Relaxed structures: Hf2MnAu9

In Hf2MnAu9, a fraction x of the Hf atoms was replaced by Ta. Every composition used one cell of 24 atoms with 4 of these sites, and the atoms and the lattice relaxed.

Hf2MnAu9 (P4/mmm), spin-polarized, relaxed in r2SCAN:
{"group": "P4/mmm", "cell": {"a": 4.192, "c": 12.331}, "sites": [["Au", "1c", 0.5, 0.5, 0], ["Au", "2e", 0, 0.5, 0.5], ["Au", "2h", 0.5, 0.5, 0.3328], ["Au", "4i", 0, 0.5, 0.1647], ["Hf", "2g", 0, 0, 0.3279], ["Mn", "1a", 0, 0, 0]]}

Hf3TaMn2Au18 (I4mm), spin-polarized, relaxed in PBEsol:
{"group": "I4mm", "cell": {"a": 5.883, "c": 24.137}, "sites": [["Au", "4b", 0, 0.5, 0.0007], ["Au", "4b", 0, 0.5, 0.1657], ["Au", "4b", 0, 0.5, 0.3332], ["Au", "8c", 0.2477, 0.2477, 0.249], ["Au", "8c", 0.248, 0.248, 0.0824], ["Au", "8c", 0.2499, 0.2499, 0.4186], ["Hf", "2a", 0, 0, 0.336], ["Hf", "2a", 0, 0, 0.6637], ["Hf", "2a", 0, 0, 0.8361], ["Mn", "2a", 0, 0, 0], ["Mn", "2a", 0, 0, 0.5012], ["Ta", "2a", 0, 0, 0.1635]]}

HfTaMnAu9 (I4/mmm), spin-polarized, relaxed in PBEsol:
{"group": "I4/mmm", "cell": {"a": 5.863, "c": 24.129}, "sites": [["Au", "4c", 0, 0.5, 0], ["Au", "8f", 0.25, 0.25, 0.25], ["Au", "8g", 0, 0.5, 0.1664], ["Au", "16m", 0.2483, 0.2483, 0.0824], ["Hf", "4e", 0, 0, 0.3359], ["Mn", "2a", 0, 0, 0], ["Mn", "2b", 0, 0, 0.5], ["Ta", "4e", 0, 0, 0.1641]]}

HfTa3Mn2Au18 (I4mm), spin-polarized, relaxed in PBEsol:
{"group": "I4mm", "cell": {"a": 5.847, "c": 24.115}, "sites": [["Au", "4b", 0, 0.5, 0.0006], ["Au", "4b", 0, 0.5, 0.1662], ["Au", "4b", 0, 0.5, 0.3331], ["Au", "8c", 0.2482, 0.2482, 0.4176], ["Au", "8c", 0.2484, 0.2484, 0.2491], ["Au", "8c", 0.2496, 0.2496, 0.0833], ["Hf", "2a", 0, 0, 0.8357], ["Mn", "2a", 0, 0, 0.5011], ["Mn", "2a", 0, 0, 0], ["Ta", "2a", 0, 0, 0.164], ["Ta", "2a", 0, 0, 0.3355], ["Ta", "2a", 0, 0, 0.6638]]}

Ta2MnAu9 (P4/mmm), spin-polarized, relaxed in r2SCAN:
{"group": "P4/mmm", "cell": {"a": 4.137, "c": 12.335}, "sites": [["Au", "1c", 0.5, 0.5, 0], ["Au", "2e", 0, 0.5, 0.5], ["Au", "2h", 0.5, 0.5, 0.3332], ["Au", "4i", 0, 0.5, 0.1675], ["Mn", "1a", 0, 0, 0], ["Ta", "2g", 0, 0, 0.3301]]}

Ta2MnAu9 (P4/mmm), spin-polarized, relaxed in PBEsol:
{"group": "P4/mmm", "cell": {"a": 4.085, "c": 12.261}, "sites": [["Au", "1c", 0.5, 0.5, 0], ["Au", "2e", 0, 0.5, 0.5], ["Au", "2h", 0.5, 0.5, 0.332], ["Au", "4i", 0, 0.5, 0.1663], ["Mn", "1a", 0, 0, 0], ["Ta", "2g", 0, 0, 0.3286]]}
